Relaxed structures from a DFT study of Bi on Ti's site in TiO2 (P42/mnm)

They can include metastable forms and reference structures, such as a clean host or a free molecule. Learned potentials proposed many of the starting structures, and made any amorphous part.

A periodic cell (BiO128Ti63, charge -1), relaxed in r2SCAN:
192
Lattice="-9.1927 -9.1927 0 9.1927 -9.1927 0 0 -9.1927 11.8124" pbc="T T T"
O -1.348 -15.249 0.003
O 3.246 -15.135 0.002
Ti -4.617 -13.761 0.003
Ti 0.021 -13.792 0.002
O -3.197 -12.391 0.003
O 1.412 -12.403 0.004
O 5.95 -12.434 0.003
O -6.034 -10.55 0.004
O -1.392 -10.594 0.004
O 3.214 -10.6 0.003
Ti -4.588 -9.183 0.003
Ti 0.008 -9.194 0.003
Ti 4.603 -9.218 0.004
O -3.193 -7.792 0.003
O 1.407 -7.793 0.003
O 6.062 -7.839 0.003
O -7.617 -7.673 0.004
O -1.394 -5.992 0.002
O 3.205 -5.989 0.004
Ti -4.588 -4.596 0.002
Ti 0.001 -4.596 0.002
O 1.365 -3.153 0.004
O -1.515 -1.565 0.003
Ti -2.32 -16.056 1.498
Ti 2.358 -16.035 1.502
O -3.701 -14.679 1.474
O 0.914 -14.685 1.494
O -5.492 -12.887 1.483
O -0.897 -12.9 1.463
O 3.702 -12.887 1.493
Ti -6.894 -11.479 1.497
Ti -2.293 -11.492 1.479
Ti 2.312 -11.5 1.489
Ti 6.868 -11.541 1.506
O -3.696 -10.1 1.469
O 0.911 -10.097 1.466
O 5.499 -10.099 1.494
O -5.465 -8.281 1.495
O -0.894 -8.292 1.468
O 3.713 -8.289 1.462
Ti -2.294 -6.886 1.48
Ti 2.308 -6.896 1.478
O -3.685 -5.5 1.49
O 0.915 -5.491 1.468
O -0.904 -3.719 1.496
O -8.23 -10.148 1.734
O -0.985 -17.392 1.821
O -1.392 -10.595 2.942
Ti 0.009 -9.193 2.933
O 1.41 -7.794 2.942
O 1.433 -16.974 2.974
O -3.252 -16.944 2.994
O 3.228 -15.17 2.999
O -1.435 -15.124 2.996
Ti -4.593 -13.788 2.966
Ti -0.01 -13.79 2.963
Ti 4.606 -13.787 2.961
O -7.762 -12.429 2.99
O -3.193 -12.394 2.951
O 1.403 -12.391 2.951
O 5.988 -12.41 2.998
O -5.95 -10.616 2.988
O 3.203 -10.59 2.951
O 7.789 -10.618 2.974
Ti -4.593 -9.201 2.959
Ti 4.614 -9.172 2.958
O -3.188 -7.798 2.951
O -1.387 -5.997 2.951
O 3.208 -5.995 2.952
Ti 0.024 -4.597 2.963
Ti 0.02 -18.376 3.064
O 3.703 -17.492 4.435
Ti 2.3 -16.094 4.447
O -3.702 -14.678 4.442
O 0.898 -14.694 4.431
O 5.506 -14.691 4.436
O -5.486 -12.893 4.439
O -0.882 -12.874 4.439
O 3.702 -12.887 4.434
O 8.307 -12.888 4.434
Ti -2.297 -11.493 4.431
Ti 2.317 -11.494 4.422
Ti 6.916 -11.478 4.444
O -3.676 -10.088 4.436
O 0.912 -10.098 4.394
O 5.509 -10.085 4.432
O -0.896 -8.29 4.393
O 3.687 -8.305 4.439
Ti -2.297 -6.893 4.419
Ti 2.31 -6.892 4.432
O 0.903 -5.511 4.436
O 0.921 -19.298 4.53
O -0.908 -17.469 4.537
Ti -2.286 -16.081 4.457
Ti -6.88 -11.498 4.454
O -1.391 -19.785 5.928
Ti -4.588 -18.385 5.907
O -3.205 -16.977 5.925
O 1.408 -16.986 5.926
O 5.986 -16.977 5.891
O -5.988 -15.186 5.899
O -1.402 -15.173 5.925
O 3.205 -15.186 5.92
O 7.79 -15.172 5.894
Ti -9.184 -13.784 5.908
Ti -4.587 -13.795 5.91
Ti 0.013 -13.786 5.91
Ti 4.609 -13.789 5.904
O -7.778 -12.405 5.924
O -3.194 -12.392 5.897
O 1.414 -12.406 5.894
O 6 -12.392 5.92
O -5.974 -10.6 5.924
O -1.394 -10.593 5.891
O 3.219 -10.6 5.895
Ti -4.587 -9.195 5.908
Ti 0.009 -9.194 5.854
O 1.407 -7.794 5.891
Ti 0.01 -18.389 5.963
O 0.918 -10.105 7.287
O -0.908 -8.278 7.282
O -0.882 -22.066 7.376
Ti -2.291 -20.693 7.389
Ti 2.317 -20.689 7.401
O -3.675 -19.281 7.379
O 0.911 -19.29 7.424
O -5.489 -17.493 7.382
O -0.896 -17.483 7.423
O 3.686 -17.497 7.378
Ti -6.9 -16.102 7.376
Ti -2.297 -16.085 7.398
Ti 2.308 -16.085 7.39
Ti 6.9 -16.078 7.361
O -8.296 -14.694 7.384
O -3.688 -14.692 7.381
O 0.902 -14.702 7.38
O 5.491 -14.678 7.374
O -5.492 -12.887 7.382
O -0.886 -12.889 7.382
O 3.706 -12.892 7.378
Ti -2.284 -11.482 7.373
Ti 2.309 -11.496 7.368
O -3.686 -10.085 7.385
O -7.762 -16.974 8.844
O 5.937 -16.943 8.822
O -5.969 -15.171 8.819
O 7.758 -15.125 8.82
O -3.208 -12.412 8.82
O 1.43 -12.431 8.829
O -1.407 -10.619 8.843
O 3.244 -10.617 8.829
Ti -0.003 -9.2 8.758
Ti -0.005 -22.991 8.863
O -3.192 -21.587 8.866
O 1.403 -21.583 8.867
O -1.393 -19.788 8.877
O 3.203 -19.782 8.869
Ti -4.588 -18.404 8.852
Ti 0.005 -18.386 8.885
Ti 4.607 -18.365 8.859
O -3.188 -16.992 8.866
O 1.409 -16.987 8.877
O -1.388 -15.191 8.867
O 3.208 -15.187 8.867
Ti -4.592 -13.79 8.854
Ti 0.016 -13.788 8.857
Ti 4.597 -13.783 8.852
O 8.204 -17.39 9.996
O 0.964 -10.151 10.081
O 0.913 -23.879 10.322
O 3.701 -22.079 10.324
Ti -2.291 -20.687 10.343
Ti 2.309 -20.695 10.335
O -3.695 -19.293 10.349
O 5.498 -19.294 10.323
O -5.465 -17.473 10.321
O -0.895 -17.485 10.35
Ti -6.834 -16.054 10.312
Ti -2.298 -16.081 10.337
Ti 2.308 -16.087 10.343
Ti 6.865 -16.06 10.317
O -3.687 -14.694 10.326
O 0.914 -14.683 10.35
O 5.492 -14.679 10.343
O -0.905 -12.911 10.322
O 3.701 -12.886 10.335
Ti -2.34 -11.544 10.319
Ti 2.291 -11.483 10.323
O -0.898 -22.091 10.354
O 0.91 -19.289 10.351
O 3.712 -17.481 10.355
Bi 9.128 -18.317 11.807

A periodic cell (BiO52Ti25, charge +1), relaxed in HSE06:
78
Lattice="9.1927 0 -2.9531 0 4.5963 -8.8593 4.5963 9.1927 0" pbc="T T T"
Ti 6.877 6.918 -10.339
O 10.095 8.298 -10.325
O 8.303 10.072 -10.332
Ti 11.443 11.462 -10.289
O 10.076 12.889 -10.325
O 8.26 5.527 -10.234
Bi 0.001 4.595 -8.857
Ti 4.614 4.639 -8.865
O 1.462 6.049 -8.86
O 10.609 6.009 -8.857
O 3.212 7.804 -8.864
Ti 4.589 9.203 -8.905
O 6 10.615 -8.863
O 7.779 12.391 -8.861
O 12.37 12.379 -8.852
O 5.982 6.016 -8.846
O 7.782 7.799 -8.847
Ti 9.181 9.149 -8.834
O 10.586 10.591 -8.847
Ti 9.214 4.612 -8.711
O 5.486 3.708 -7.389
O 3.71 5.499 -7.376
O 8.3 5.497 -7.36
Ti 6.884 6.905 -7.367
O 5.495 8.311 -7.393
O 10.086 8.295 -7.376
O 3.699 10.089 -7.386
O 8.304 10.078 -7.381
O 12.897 10.094 -7.404
Ti 6.949 11.492 -7.393
Ti 11.479 11.529 -7.384
O 0.933 3.663 -7.28
Ti 2.357 6.932 -7.349
Ti 4.629 9.237 -5.987
O 3.215 3.184 -5.902
O 7.776 3.206 -5.913
Ti 4.587 4.586 -5.917
O 6.005 6 -5.907
O 10.591 5.991 -5.913
O 3.202 7.797 -5.899
O 7.788 7.787 -5.904
Ti 9.211 9.204 -5.894
O 6.018 10.582 -5.898
O 10.579 10.604 -5.909
Ti 9.165 4.552 -5.825
Ti 11.436 6.854 -4.461
O 5.494 8.291 -4.452
O 12.861 10.125 -4.532
Ti 2.317 2.261 -4.429
Ti 6.846 2.296 -4.418
O 0.897 3.695 -4.407
O 5.489 3.71 -4.432
O 10.094 3.699 -4.425
O 3.708 5.494 -4.435
O 8.298 5.477 -4.419
Ti 2.303 6.896 -4.427
Ti 6.911 6.884 -4.446
O 10.083 8.289 -4.436
O 8.307 10.081 -4.422
Ti 4.584 9.181 -3.102
O 1.423 1.409 -2.959
O 6.014 1.397 -2.951
O 3.207 3.197 -2.965
Ti 4.612 4.639 -2.977
O 6.011 5.989 -2.964
O 12.331 7.739 -2.952
O 3.185 7.78 -2.955
O 7.811 7.772 -2.966
O 7.793 3.174 -2.949
Ti 9.203 4.582 -2.906
O 10.582 5.984 -2.948
Ti 9.177 9.147 -2.946
O 5.533 8.261 -1.578
O 3.717 0.899 -1.487
Ti 2.35 2.327 -1.522
O 5.49 3.716 -1.479
O 3.698 5.491 -1.487
Ti 6.914 6.866 -1.472

A periodic cell (BiO52Ti25, net moment 1 μB), relaxed in HSE06:
78
Lattice="9.1927 0 -2.9531 0 4.5963 -8.8593 4.5963 9.1927 0" pbc="T T T"
Ti 6.884 6.906 -10.333
O 10.091 8.293 -10.318
O 8.292 10.062 -10.332
Ti 11.441 11.449 -10.302
O 10.07 12.884 -10.317
O 8.236 5.55 -10.132
Ti 4.613 4.644 -8.864
O 10.615 6.014 -8.855
O 1.521 6.1 -8.86
O 3.239 7.834 -8.861
Ti 4.603 9.207 -8.894
O 5.99 10.642 -8.861
O 7.761 12.412 -8.861
O 12.358 12.375 -8.859
O 5.962 6.028 -8.835
O 7.771 7.81 -8.837
Ti 9.179 9.157 -8.834
O 10.57 10.58 -8.844
Ti 9.217 4.615 -8.734
O 5.48 3.71 -7.397
O 3.709 5.5 -7.368
Ti 2.361 6.947 -7.355
Ti 6.898 6.903 -7.365
O 5.503 8.322 -7.395
O 10.083 8.292 -7.376
O 3.702 10.095 -7.386
O 8.297 10.079 -7.379
O 12.897 10.101 -7.428
Ti 6.939 11.503 -7.38
Ti 11.489 11.516 -7.399
O 8.293 5.501 -7.337
O 0.957 3.641 -7.176
Ti 4.633 9.233 -5.967
O 3.236 3.176 -5.889
O 7.758 3.215 -5.928
Ti 4.59 4.578 -5.916
O 6.004 5.999 -5.908
O 10.584 5.982 -5.921
O 3.21 7.806 -5.89
O 7.789 7.789 -5.903
Ti 9.206 9.212 -5.896
O 6.035 10.574 -5.884
O 10.557 10.612 -5.923
Ti 9.162 4.556 -5.845
O 12.836 10.148 -4.635
Ti 11.431 6.839 -4.455
O 5.5 8.288 -4.474
Ti 2.307 2.273 -4.414
Ti 6.855 2.285 -4.432
O 0.897 3.687 -4.383
O 5.496 3.709 -4.433
O 10.091 3.693 -4.426
O 3.711 5.496 -4.436
O 8.291 5.466 -4.416
Ti 2.303 6.896 -4.427
Ti 6.897 6.886 -4.448
O 10.085 8.288 -4.444
O 8.313 10.078 -4.414
Ti 4.581 9.177 -3.076
O 1.436 1.413 -2.953
O 6.033 1.376 -2.951
O 7.803 3.146 -2.951
O 3.224 3.208 -2.967
Ti 4.615 4.632 -2.978
O 6.023 5.978 -2.974
O 10.554 5.955 -2.952
O 12.272 7.688 -2.952
O 3.179 7.774 -2.957
O 7.832 7.76 -2.977
Ti 9.189 4.579 -2.917
Ti 9.178 9.143 -2.948
O 5.559 8.237 -1.68
O 3.723 0.904 -1.494
Ti 2.352 2.339 -1.509
O 5.501 3.726 -1.479
O 3.703 5.495 -1.493
Ti 6.908 6.88 -1.478
Bi 4.599 9.192 -0.002

A periodic cell (BiO52Ti25, charge -1), relaxed in HSE06:
78
Lattice="9.1927 0 -2.9531 0 4.5963 -8.8593 4.5963 9.1927 0" pbc="T T T"
Bi 9.181 4.598 -11.806
Ti 6.869 6.9 -10.33
O 10.072 8.288 -10.31
O 8.264 10.058 -10.332
Ti 11.423 11.432 -10.32
O 10.051 12.882 -10.308
O 8.201 5.571 -10.032
Ti 4.606 4.649 -8.859
O 10.609 6.024 -8.852
O 1.566 6.143 -8.857
O 3.253 7.866 -8.857
Ti 4.609 9.21 -8.869
O 5.965 10.679 -8.859
O 7.726 12.436 -8.861
O 12.33 12.37 -8.864
Ti 9.197 4.611 -8.774
O 5.929 6.04 -8.825
O 7.749 7.823 -8.827
Ti 9.163 9.162 -8.843
O 10.541 10.574 -8.843
O 12.884 10.112 -7.463
O 5.462 3.714 -7.407
O 3.696 5.503 -7.357
Ti 6.906 6.899 -7.361
Ti 11.478 6.898 -7.382
Ti 2.342 6.96 -7.357
O 5.5 8.337 -7.403
O 10.066 8.295 -7.375
O 3.693 10.106 -7.39
O 8.275 10.083 -7.379
Ti 6.923 11.507 -7.363
Ti 11.485 11.506 -7.409
O 8.275 5.506 -7.307
O 0.966 3.626 -7.076
O 3.246 3.171 -5.876
O 7.728 3.224 -5.941
Ti 4.575 4.576 -5.917
Ti 9.152 4.562 -5.869
O 5.991 6 -5.908
O 10.564 5.978 -5.929
O 3.206 7.816 -5.884
O 7.778 7.791 -5.904
Ti 4.62 9.225 -5.94
Ti 9.192 9.221 -5.893
O 6.041 10.568 -5.87
O 10.523 10.621 -5.935
O 12.804 10.164 -4.736
Ti 11.428 6.834 -4.45
Ti 6.866 6.891 -4.452
O 5.495 8.285 -4.505
O 10.073 8.289 -4.454
Ti 2.283 2.287 -4.402
Ti 6.844 2.287 -4.447
O 5.494 3.709 -4.431
O 10.076 3.686 -4.421
O 3.703 5.497 -4.436
O 8.269 5.456 -4.409
O 8.307 10.078 -4.404
O 0.883 3.682 -4.35
O 6.042 1.357 -2.95
O 7.803 3.112 -2.953
O 3.228 3.219 -2.969
Ti 4.605 4.632 -2.969
O 10.515 5.926 -2.953
O 6.019 5.97 -2.984
O 12.203 7.651 -2.954
O 3.158 7.767 -2.959
O 7.839 7.752 -2.985
Ti 9.167 9.141 -2.951
Ti 4.572 9.184 -3.044
O 1.437 1.421 -2.946
Ti 9.162 4.584 -2.942
O 5.565 8.223 -1.779
O 3.717 0.911 -1.503
Ti 2.353 2.357 -1.491
O 5.504 3.734 -1.479
O 3.697 5.505 -1.501
Ti 6.898 6.894 -1.481

A periodic cell (BiO52Ti25, charge +1), relaxed in DD-RSH-CAM:
78
Lattice="9.1927 0 -2.9531 0 4.5963 -8.8593 4.5963 9.1927 0" pbc="T T T"
Ti 6.874 6.921 -10.34
O 10.093 8.3 -10.326
O 8.306 10.069 -10.334
Ti 11.445 11.463 -10.291
O 10.074 12.892 -10.327
O 8.264 5.524 -10.239
Bi 0.001 4.595 -8.857
Ti 4.616 4.636 -8.864
O 10.611 6.01 -8.855
O 1.464 6.051 -8.861
O 3.208 7.8 -8.864
Ti 4.589 9.202 -8.901
O 6.004 10.614 -8.865
O 7.779 12.386 -8.861
O 5.986 6.018 -8.848
O 7.78 7.795 -8.849
Ti 9.182 9.151 -8.838
O 10.591 10.594 -8.848
O 12.367 12.376 -8.85
Ti 9.212 4.611 -8.72
O 5.485 3.711 -7.387
O 3.713 5.496 -7.378
O 8.303 5.492 -7.362
Ti 2.354 6.929 -7.35
Ti 6.885 6.905 -7.369
O 5.492 8.313 -7.392
O 10.082 8.298 -7.378
O 3.703 10.086 -7.385
O 8.31 10.074 -7.381
O 12.902 10.089 -7.403
Ti 6.949 11.486 -7.395
Ti 11.478 11.526 -7.383
O 0.93 3.666 -7.285
Ti 4.629 9.235 -5.981
O 3.21 3.18 -5.906
O 7.772 3.202 -5.911
Ti 4.587 4.588 -5.917
O 6.008 6.004 -5.907
O 10.596 5.996 -5.91
O 3.198 7.792 -5.901
O 7.784 7.783 -5.904
Ti 9.211 9.202 -5.894
O 6.021 10.586 -5.9
O 10.583 10.608 -5.905
Ti 9.165 4.554 -5.83
Ti 11.439 6.856 -4.46
O 12.864 10.121 -4.526
Ti 2.318 2.264 -4.43
Ti 6.847 2.302 -4.416
O 0.892 3.701 -4.409
O 5.484 3.714 -4.431
O 10.09 3.702 -4.427
O 3.711 5.491 -4.433
O 8.301 5.475 -4.42
Ti 2.303 6.896 -4.427
Ti 6.911 6.884 -4.445
O 5.491 8.297 -4.45
O 10.08 8.292 -4.434
O 8.309 10.077 -4.424
Ti 4.586 9.181 -3.094
O 1.426 1.412 -2.961
O 6.014 1.402 -2.951
O 3.202 3.194 -2.964
Ti 4.611 4.638 -2.973
O 6.014 5.993 -2.962
O 12.329 7.737 -2.951
O 3.183 7.779 -2.958
O 7.806 7.771 -2.964
O 7.789 3.175 -2.947
Ti 9.203 4.583 -2.91
O 10.585 5.988 -2.948
Ti 9.176 9.151 -2.947
O 5.529 8.265 -1.573
O 3.719 0.895 -1.485
Ti 2.349 2.326 -1.52
O 5.487 3.719 -1.478
O 3.701 5.488 -1.485
Ti 6.917 6.864 -1.472

A periodic cell (BiO52Ti25, net moment 1 μB), relaxed in DD-RSH-CAM:
78
Lattice="9.1927 0 -2.9531 0 4.5963 -8.8593 4.5963 9.1927 0" pbc="T T T"
Ti 6.883 6.907 -10.333
O 10.088 8.296 -10.319
O 8.296 10.06 -10.333
Ti 11.441 11.448 -10.303
O 10.067 12.887 -10.32
O 8.237 5.549 -10.131
Ti 4.614 4.641 -8.863
O 10.617 6.016 -8.854
O 1.527 6.106 -8.86
O 3.238 7.832 -8.86
Ti 4.602 9.206 -8.891
O 5.993 10.641 -8.863
O 7.76 12.407 -8.86
O 12.354 12.37 -8.857
O 5.967 6.029 -8.837
O 7.768 7.806 -8.837
Ti 9.178 9.158 -8.836
O 10.573 10.582 -8.845
Ti 9.216 4.614 -8.739
O 5.478 3.714 -7.395
O 3.713 5.498 -7.37
Ti 2.36 6.946 -7.357
Ti 6.897 6.903 -7.365
O 5.499 8.325 -7.393
O 10.08 8.295 -7.377
O 3.706 10.091 -7.384
O 8.301 10.076 -7.379
O 12.902 10.096 -7.426
Ti 6.936 11.499 -7.381
Ti 11.487 11.513 -7.398
O 8.297 5.496 -7.338
O 0.956 3.643 -7.176
Ti 4.632 9.231 -5.963
O 3.231 3.173 -5.892
O 7.755 3.21 -5.928
Ti 4.59 4.58 -5.914
O 6.007 6.003 -5.908
O 10.587 5.986 -5.919
O 3.206 7.802 -5.892
O 7.785 7.785 -5.903
Ti 9.206 9.21 -5.897
O 6.038 10.578 -5.884
O 10.562 10.615 -5.919
Ti 9.162 4.558 -5.85
O 12.837 10.146 -4.636
Ti 11.433 6.841 -4.453
O 5.497 8.293 -4.473
Ti 2.309 2.276 -4.414
Ti 6.858 2.289 -4.431
O 0.893 3.692 -4.385
O 5.492 3.712 -4.433
O 10.088 3.697 -4.427
O 3.714 5.493 -4.434
O 8.294 5.464 -4.418
Ti 2.303 6.896 -4.428
Ti 6.897 6.886 -4.447
O 10.08 8.29 -4.442
O 8.315 10.075 -4.417
Ti 4.582 9.177 -3.07
O 1.44 1.418 -2.954
O 6.034 1.382 -2.952
O 3.221 3.206 -2.966
Ti 4.616 4.63 -2.976
O 6.025 5.981 -2.974
O 10.555 5.956 -2.952
O 12.267 7.682 -2.951
O 3.176 7.772 -2.959
O 7.827 7.759 -2.975
O 7.8 3.147 -2.949
Ti 9.19 4.58 -2.92
Ti 9.178 9.147 -2.949
O 5.557 8.238 -1.681
O 3.726 0.901 -1.492
Ti 2.352 2.34 -1.507
O 5.497 3.728 -1.478
O 3.705 5.492 -1.493
Ti 6.91 6.879 -1.479
Bi 4.599 9.192 -0.002

A periodic cell (BiO52Ti25, charge -1), relaxed in DD-RSH-CAM:
78
Lattice="9.1927 0 -2.9531 0 4.5963 -8.8593 4.5963 9.1927 0" pbc="T T T"
Ti 6.872 6.898 -10.326
O 10.071 8.293 -10.309
O 8.27 10.055 -10.331
Ti 11.425 11.434 -10.322
O 10.046 12.884 -10.309
O 8.206 5.567 -10.032
Ti 4.603 4.647 -8.858
O 1.57 6.149 -8.857
O 3.25 7.865 -8.858
Ti 4.606 9.212 -8.87
O 5.971 10.68 -8.86
O 7.723 12.427 -8.861
O 12.326 12.365 -8.861
Ti 9.2 4.613 -8.772
O 5.932 6.041 -8.827
O 10.614 6.026 -8.85
O 7.746 7.822 -8.826
Ti 9.163 9.164 -8.842
O 10.546 10.578 -8.843
O 12.887 10.107 -7.461
O 5.458 3.717 -7.404
O 3.7 5.501 -7.358
Ti 6.904 6.9 -7.362
Ti 11.478 6.898 -7.381
Ti 2.341 6.959 -7.36
O 5.495 8.339 -7.402
O 10.063 8.297 -7.375
O 3.694 10.1 -7.388
O 8.28 10.08 -7.379
Ti 6.919 11.507 -7.361
Ti 11.485 11.506 -7.408
O 8.278 5.502 -7.308
O 0.961 3.63 -7.077
O 3.242 3.169 -5.879
O 7.726 3.222 -5.939
Ti 4.573 4.576 -5.915
Ti 9.152 4.565 -5.871
O 5.995 6.006 -5.907
O 10.568 5.981 -5.927
O 3.201 7.811 -5.886
O 7.773 7.785 -5.904
Ti 4.619 9.223 -5.938
Ti 9.194 9.219 -5.896
O 6.043 10.57 -5.872
O 10.527 10.623 -5.932
O 12.808 10.162 -4.734
Ti 11.428 6.834 -4.451
O 5.491 8.289 -4.504
O 10.068 8.291 -4.453
Ti 2.284 2.286 -4.403
Ti 6.848 2.288 -4.45
O 0.882 3.685 -4.35
O 5.489 3.712 -4.432
O 10.075 3.692 -4.424
O 3.705 5.495 -4.436
O 8.274 5.453 -4.409
Ti 6.867 6.89 -4.45
O 8.311 10.075 -4.407
Bi 9.183 0.003 -2.95
O 1.442 1.426 -2.95
O 6.045 1.365 -2.95
O 7.797 3.112 -2.951
O 3.222 3.215 -2.968
Ti 4.605 4.63 -2.97
O 10.519 5.928 -2.953
O 6.022 5.971 -2.985
O 12.199 7.644 -2.954
O 3.155 7.766 -2.961
O 7.836 7.752 -2.984
Ti 9.168 9.143 -2.952
Ti 4.57 9.182 -3.041
Ti 9.165 4.582 -2.941
O 5.561 8.226 -1.778
O 3.722 0.909 -1.502
Ti 2.35 2.355 -1.488
O 5.499 3.737 -1.48
O 3.698 5.5 -1.502
Ti 6.896 6.896 -1.486
